Relaxed structures: W3Pb

Biaxial strain was applied to W3Pb in the (111) plane. Positive strain is tensile. The atoms and the rest of the lattice relaxed, so that the only stress is the imposed one.

W3Pb (Pm-3n), relaxed in LDA (GPAW):
{"group": "Pm-3n", "cell": {"a": 5.106}, "sites": [["Pb", "2a", 0, 0, 0], ["W", "6c", 0, 0.5, 0.25]]}

W3Pb (Pm-3n), relaxed in mBEEF (VASP):
{"group": "Pm-3n", "cell": {"a": 5.121}, "sites": [["Pb", "2a", 0, 0, 0], ["W", "6c", 0, 0.5, 0.25]]}

W3Pb (Pm-3n), relaxed in r2SCAN+rVV10 (VASP):
{"group": "Pm-3n", "cell": {"a": 5.143}, "sites": [["Pb", "2a", 0, 0, 0], ["W", "6c", 0, 0.5, 0.25]]}

W3Pb (Pm-3n), +0.5% biaxial strain in the (111) plane, relaxed in r2SCAN (VASP):
{"group": "R-3c", "cell": {"a": 7.356, "c": 8.911}, "sites": [["Pb", "6b", 0, 0, 0], ["W", "18e", 0, 0.2509, 0.25]]}

W3Pb (Pm-3n), +0.5% biaxial strain in the (111) plane, relaxed in PBEsol (VASP):
{"group": "R-3c", "cell": {"a": 7.319, "c": 8.866}, "sites": [["Pb", "6b", 0, 0, 0], ["W", "18e", 0, 0.2509, 0.25]]}

W3Pb (Pm-3n), +0.5% biaxial strain in the (111) plane, relaxed in LDA (GPAW):
{"group": "R-3c", "cell": {"a": 7.257, "c": 8.79}, "sites": [["Pb", "6b", 0, 0, 0], ["W", "18e", 0, 0.2509, 0.25]]}

W3Pb (Pm-3n), +0.5% biaxial strain in the (111) plane, relaxed in r2SCAN+rVV10 (VASP):
{"group": "R-3c", "cell": {"a": 7.31, "c": 8.858}, "sites": [["Pb", "6b", 0, 0, 0], ["W", "18e", 0, 0.2508, 0.25]]}

W3Pb (Pm-3n), +1% biaxial strain in the (111) plane, relaxed in r2SCAN (VASP):
{"group": "R-3c", "cell": {"a": 7.393, "c": 8.858}, "sites": [["Pb", "6b", 0, 0, 0], ["W", "18e", 0, 0.2519, 0.25]]}

W3Pb (Pm-3n), +1% biaxial strain in the (111) plane, relaxed in PBEsol (VASP):
{"group": "R-3c", "cell": {"a": 7.356, "c": 8.812}, "sites": [["Pb", "6b", 0, 0, 0], ["W", "18e", 0, 0.2519, 0.25]]}

W3Pb (Pm-3n), +1% biaxial strain in the (111) plane, relaxed in LDA (GPAW):
{"group": "R-3c", "cell": {"a": 7.293, "c": 8.737}, "sites": [["Pb", "6b", 0, 0, 0], ["W", "18e", 0, 0.2518, 0.25]]}

W3Pb (Pm-3n), +1% biaxial strain in the (111) plane, relaxed in r2SCAN+rVV10 (VASP):
{"group": "R-3c", "cell": {"a": 7.347, "c": 8.807}, "sites": [["Pb", "6b", 0, 0, 0], ["W", "18e", 0, 0.2517, 0.25]]}

W3Pb (Pm-3n), +1.5% biaxial strain in the (111) plane, relaxed in r2SCAN (VASP):
{"group": "R-3c", "cell": {"a": 7.429, "c": 8.805}, "sites": [["Pb", "6b", 0, 0, 0], ["W", "18e", 0, 0.253, 0.25]]}

W3Pb (Pm-3n), +1.5% biaxial strain in the (111) plane, relaxed in PBEsol (VASP):
{"group": "R-3c", "cell": {"a": 7.392, "c": 8.758}, "sites": [["Pb", "6b", 0, 0, 0], ["W", "18e", 0, 0.253, 0.25]]}

W3Pb (Pm-3n), +1.5% biaxial strain in the (111) plane, relaxed in LDA (GPAW):
{"group": "R-3c", "cell": {"a": 7.329, "c": 8.684}, "sites": [["Pb", "6b", 0, 0, 0], ["W", "18e", 0, 0.2528, 0.25]]}

W3Pb (Pm-3n), +1.5% biaxial strain in the (111) plane, relaxed in mBEEF (VASP):
{"group": "R-3c", "cell": {"a": 7.351, "c": 8.709}, "sites": [["Pb", "6b", 0, 0, 0], ["W", "18e", 0, 0.2529, 0.25]]}

W3Pb (Pm-3n), +1.5% biaxial strain in the (111) plane, relaxed in r2SCAN+rVV10 (VASP):
{"group": "R-3c", "cell": {"a": 7.383, "c": 8.755}, "sites": [["Pb", "6b", 0, 0, 0], ["W", "18e", 0, 0.2528, 0.25]]}

W3Pb (Pm-3n), +1.5% biaxial strain in the (111) plane, other dimensions held, relaxed in r2SCAN (VASP):
{"group": "R-3c", "cell": {"a": 7.429, "c": 8.965}, "sites": [["Pb", "6b", 0, 0, 0], ["W", "18e", 0, 0.2513, 0.25]]}

W3Pb (Pm-3n), +1.5% biaxial strain in the (111) plane, other dimensions held, relaxed in PBEsol (VASP):
{"group": "R-3c", "cell": {"a": 7.392, "c": 8.92}, "sites": [["Pb", "6b", 0, 0, 0], ["W", "18e", 0, 0.2513, 0.25]]}

W3Pb (Pm-3n), +1.5% biaxial strain in the (111) plane, other dimensions held, relaxed in LDA (GPAW):
{"group": "R-3c", "cell": {"a": 7.329, "c": 8.843}, "sites": [["Pb", "6b", 0, 0, 0], ["W", "18e", 0, 0.2513, 0.25]]}

W3Pb (Pm-3n), +1.5% biaxial strain in the (111) plane, other dimensions held, relaxed in r2SCAN+rVV10 (VASP):
{"group": "R-3c", "cell": {"a": 7.383, "c": 8.909}, "sites": [["Pb", "6b", 0, 0, 0], ["W", "18e", 0, 0.2512, 0.25]]}
